Relaxed structures: KAgReCl6

In KAgReCl6, a fraction x of the Cl atoms was replaced by Br. Every composition used one cell of 9 atoms with 6 of these sites, and the atoms and the lattice relaxed.

KAgReCl6 (P312), spin-polarized, relaxed in r2SCAN (VASP):
{"group": "P312", "cell": {"a": 6.777, "c": 6.539}, "sites": [["Ag", "1d", "1/3", "2/3", 0.5], ["Cl", "6l", 0.388, 0.0423, 0.7097], ["K", "1a", 0, 0, 0], ["Re", "1f", "2/3", "1/3", 0.5]]}

KAgReCl6 (P312), spin-polarized, relaxed in PBEsol (GPAW):
{"group": "P312", "cell": {"a": 6.698, "c": 6.459}, "sites": [["Ag", "1d", "1/3", "2/3", 0.5], ["Cl", "6l", 0.3885, 0.0397, 0.7098], ["K", "1a", 0, 0, 0], ["Re", "1f", "2/3", "1/3", 0.5]]}

KAgReCl6 (P312), spin-polarized, relaxed in HSE06 (VASP):
{"group": "P312", "cell": {"a": 6.842, "c": 6.64}, "sites": [["Ag", "1d", "1/3", "2/3", 0.5], ["Cl", "6l", 0.3915, 0.0463, 0.7054], ["K", "1a", 0, 0, 0], ["Re", "1f", "2/3", "1/3", 0.5]]}

KAgReBrCl5 (P1), spin-polarized, relaxed in PBEsol (GPAW) (doubtful: the result may have an error that comes from the set-up or the analysis):
9
Lattice="6.6499 0.0602 -0.2071 -3.2728 5.8222 0.0633 -0.2024 -0.0443 6.5234" pbc="T T T"
K 3.227 5.873 0.127
Cl 4.408 3.44 1.625
Cl 3.906 0.166 1.709
Cl 1.323 2.234 1.776
Re 3.271 1.973 3.057
Ag -0.06 3.883 3.486
Cl 5.25 1.898 4.325
Cl 2.452 3.715 4.403
Br 2.222 0.291 4.597

KAgReBr3Cl3 (P1), spin-polarized, relaxed in PBEsol (GPAW) (doubtful: the result may have an error that comes from the set-up or the analysis):
9
Lattice="6.9012 0.0121 0.0167 -3.4367 5.8296 -0.053 0.0187 -0.0505 6.6258" pbc="T T T"
K 3.345 5.618 0.25
Br 1.504 2.259 1.708
Cl 4.21 0.171 1.912
Cl 4.716 3.435 1.873
Re 3.486 1.97 3.221
Ag 0.064 3.861 3.523
Cl 2.571 3.71 4.51
Br 2.348 0.267 4.668
Br 5.492 1.897 4.726

KAgReBr3Cl3 (P1), spin-polarized, relaxed in HSE06 (VASP):
9
Lattice="7.1236 0.0975 0.0554 -3.4761 5.9162 -0.1044 0.0555 -0.0866 6.8402" pbc="T T T"
K 3.553 5.812 0.124
Br 1.627 2.209 1.86
Cl 4.478 0.292 2.038
Cl 4.768 3.603 2.013
Re 3.646 2.041 3.366
Ag 0.082 3.9 3.497
Cl 2.666 3.726 4.688
Br 2.576 0.283 4.82
Br 5.663 2.038 4.87

KAgReBr5Cl (P1), spin-polarized, relaxed in PBEsol (GPAW) (doubtful: the result may have an error that comes from the set-up or the analysis):
9
Lattice="6.8486 0.0698 -0.0827 -3.3631 6.019 -0.0737 -0.0822 -0.1305 6.7644" pbc="T T T"
K 0.054 0.092 0.323
Br 4.641 3.516 1.69
Br 4.055 0.04 1.77
Cl 1.468 2.263 1.905
Re 3.387 1.974 3.211
Ag -0.049 3.986 3.566
Br 5.474 1.896 4.598
Br 2.486 3.829 4.639
Br 2.308 0.287 4.721

KAgReBr5Cl (P1), spin-polarized, relaxed in HSE06 (VASP) (doubtful: the result may have an error that comes from the set-up or the analysis):
9
Lattice="7.0022 0.0136 -0.1093 -3.4892 6.2145 -0.036 -0.1068 -0.1017 6.9941" pbc="T T T"
K 0.049 0.086 0.208
Br 4.599 3.64 1.828
Br 4.234 0.121 1.9
Cl 1.492 2.184 2.031
Re 3.43 2.014 3.347
Ag -0.077 4.13 3.6
Br 5.513 2.009 4.756
Br 2.465 3.837 4.79
Br 2.412 0.284 4.862

KAgReBr6 (P312), spin-polarized, relaxed in PBEsol (GPAW):
{"group": "P312", "cell": {"a": 7.018, "c": 6.878}, "sites": [["Ag", "1d", "1/3", "2/3", 0.5], ["Br", "6l", 0.3857, 0.0336, 0.7109], ["K", "1a", 0, 0, 0], ["Re", "1f", "2/3", "1/3", 0.5]]}

KAgReBr6 (P312), spin-polarized, relaxed in HSE06 (VASP):
{"group": "P312", "cell": {"a": 7.158, "c": 7.06}, "sites": [["Ag", "1d", "1/3", "2/3", 0.5], ["Br", "6l", 0.3886, 0.0402, 0.7064], ["K", "1a", 0, 0, 0], ["Re", "1f", "2/3", "1/3", 0.5]]}
